Relaxed structures: Pt2GeSi

Hydrostatic pressure was applied to Pt2GeSi. The atoms and the lattice relaxed at each pressure.

Pt2GeSi (Pmn21), at 5 GPa, relaxed in PBEsol (GPAW):
{"group": "Pmn2_1", "cell": {"a": 3.607, "b": 5.655, "c": 5.944}, "sites": [["Ge", "2a", 0, 0.432, 0.0854], ["Pt", "2a", 0, 0.2431, 0.6907], ["Pt", "2a", 0, 0.7628, 0.8099], ["Si", "2a", 0, 0.9303, 0.4139]]}

Pt2GeSi (Pmn21), at 10 GPa, relaxed in PBEsol (GPAW):
{"group": "Pmn2_1", "cell": {"a": 3.58, "b": 5.61, "c": 5.902}, "sites": [["Ge", "2a", 0, 0.4304, 0.0853], ["Pt", "2a", 0, 0.2454, 0.6898], ["Pt", "2a", 0, 0.7644, 0.8109], ["Si", "2a", 0, 0.9288, 0.4141]]}

Pt2GeSi (Pmn21), at 20 GPa, relaxed in PBEsol (GPAW):
{"group": "Pmn2_1", "cell": {"a": 3.533, "b": 5.532, "c": 5.832}, "sites": [["Ge", "2a", 0, 0.4278, 0.085], ["Pt", "2a", 0, 0.2488, 0.6882], ["Pt", "2a", 0, 0.767, 0.8124], ["Si", "2a", 0, 0.9263, 0.4144]]}
